Relaxed structures: LiAg2VS3Se

In LiAg2VS3Se, every Li atom was replaced by Na or Cu. Each began in the structure of LiAg2VS3Se, and the atoms and the lattice relaxed within its symmetry.

LiAg2VS3Se (Cm), relaxed in vdW-DF3-opt2 (Quantum ESPRESSO):
{"group": "Cm", "cell": {"a": 8.161, "b": 8.389, "c": 6.035, "beta": 92.98}, "sites": [["Ag", "4b", 0.4201, 0.2491, 0.1677], ["Li", "2a", 0.1668, 0, 0.6722], ["S", "2a", 0.4585, 0.5, 0.3854], ["S", "4b", 0.1625, 0.2071, 0.9405], ["Se", "2a", 0.4022, 0, 0.4193], ["V", "2a", 0.1684, 0, 0.168]]}

LiAg2VS3Se (Cm), relaxed in r2SCAN (GPAW):
{"group": "Cm", "cell": {"a": 8.28, "b": 8.505, "c": 6.151, "beta": 92.48}, "sites": [["Ag", "4b", 0.42, 0.2496, 0.1678], ["Li", "2a", 0.1653, 0, 0.6723], ["S", "2a", 0.4618, 0.5, 0.38], ["S", "4b", 0.1643, 0.2039, 0.9474], ["Se", "2a", 0.3967, 0, 0.4104], ["V", "2a", 0.1688, 0, 0.1678]]}

LiAg2VS3Se (Cm), relaxed in HSE06 (VASP):
{"group": "Cm", "cell": {"a": 8.378, "b": 8.584, "c": 6.164, "beta": 92.3}, "sites": [["Ag", "4b", 0.42, 0.25, 0.1676], ["Li", "2a", 0.165, 0, 0.6719], ["S", "2a", 0.4666, 0.5, 0.378], ["S", "4b", 0.1649, 0.1996, 0.9507], ["Se", "2a", 0.3911, 0, 0.4069], ["V", "2a", 0.1687, 0, 0.1678]]}

NaAg2VS3Se (Cm), relaxed in r2SCAN (GPAW):
{"group": "Cm", "cell": {"a": 8.287, "b": 8.529, "c": 7.077, "beta": 94.63}, "sites": [["Ag", "4b", 0.4175, 0.25, 0.1683], ["Na", "2a", 0.179, 0, 0.6733], ["S", "2a", 0.4656, 0.5, 0.3517], ["S", "4b", 0.1561, 0.204, 0.9768], ["Se", "2a", 0.4026, 0, 0.3783], ["V", "2a", 0.1668, 0, 0.1678]]}

NaAg2VS3Se (Cm), relaxed in HSE06 (VASP):
{"group": "Cm", "cell": {"a": 8.388, "b": 8.607, "c": 7.098, "beta": 92.98}, "sites": [["Ag", "4b", 0.4196, 0.2498, 0.168], ["Na", "2a", 0.168, 0, 0.6724], ["S", "2a", 0.4671, 0.5, 0.3488], ["S", "4b", 0.1626, 0.2001, 0.9806], ["Se", "2a", 0.3935, 0, 0.3748], ["V", "2a", 0.1681, 0, 0.1678]]}

CuAg2VS3Se (Cm), relaxed in vdW-DF3-opt2 (Quantum ESPRESSO):
{"group": "Cm", "cell": {"a": 8.211, "b": 8.466, "c": 5.464, "beta": 92.05}, "sites": [["Ag", "4b", 0.4191, 0.2502, 0.1684], ["Cu", "2a", 0.1663, 0, 0.6706], ["S", "2a", 0.4518, 0.5, 0.4057], ["S", "4b", 0.1646, 0.2113, 0.9206], ["Se", "2a", 0.4069, 0, 0.439], ["V", "2a", 0.1687, 0, 0.1679]]}

CuAg2VS3Se (Cm), relaxed in r2SCAN (GPAW):
{"group": "Cm", "cell": {"a": 8.353, "b": 8.58, "c": 5.519, "beta": 92.01}, "sites": [["Ag", "4b", 0.4191, 0.2504, 0.1676], ["Cu", "2a", 0.1662, 0, 0.6715], ["S", "2a", 0.4575, 0.5, 0.4023], ["S", "4b", 0.165, 0.2072, 0.9254], ["Se", "2a", 0.4005, 0, 0.4332], ["V", "2a", 0.1689, 0, 0.1681]]}

CuAg2VS3Se (Cm), relaxed in HSE06 (VASP):
{"group": "Cm", "cell": {"a": 8.46, "b": 8.671, "c": 5.572, "beta": 92.04}, "sites": [["Ag", "4b", 0.4192, 0.2505, 0.1674], ["Cu", "2a", 0.1662, 0, 0.6718], ["S", "2a", 0.4625, 0.5, 0.3956], ["S", "4b", 0.1652, 0.2029, 0.9326], ["Se", "2a", 0.3949, 0, 0.4259], ["V", "2a", 0.1687, 0, 0.1679]]}
